Relaxed structures: Ti2WSi6

Films of Ti2WSi6 were cut with (001) or (100) faces. Each has the bulk's composition, and bare surfaces. Indices refer to the conventional cell of the ordered crystal (C2/m). On the tetragonal axes of the simpler crystal in which Ti and W aren't told apart, (001) is of the type {101} and (100) is of the type {001}. The in-plane lattice was held at the bulk's, and all atoms relaxed.

The (001) surface of Ti2WSi6 (C2/m), 9.1 Å film, relaxed in PBEsol (VASP):
9
Lattice="3.1297 0 0 -1.5649 4.3437 0 0 0 21.0885" pbc="T T F"
Si 1.565 0.51 6.647
Ti 0 2.445 7.494
Si 1.565 4.267 8.544
Si 1.565 1.812 9.526
W 0 3.664 10.544
Si 0 1.173 11.562
Si 1.565 3.061 12.544
Ti 1.565 0.54 13.595
Si 0 2.475 14.441

The (100) surface of Ti2WSi6 (C2/m), 8.1 Å film, relaxed in PBEsol (VASP):
18
Lattice="3.1297 0 0 0 9.7821 0 0 0 19.7406" pbc="T T F"
Si 0 6.658 6.71
Si 0 9.699 6.724
Si 0 3.246 6.797
Ti 1.565 1.591 7.842
Ti 1.565 4.949 7.781
W 1.565 8.182 7.959
Si 0 3.266 9.221
Si 0 6.533 9.212
Si 0 0.026 9.267
Si 1.565 1.655 10.52
Si 1.565 4.895 10.474
Si 1.565 8.17 10.528
W 0 6.521 11.781
Ti 0 3.329 11.898
Ti 0 9.753 11.96
Si 1.565 1.674 12.944
Si 1.565 5.004 13.016
Si 1.565 8.045 13.031
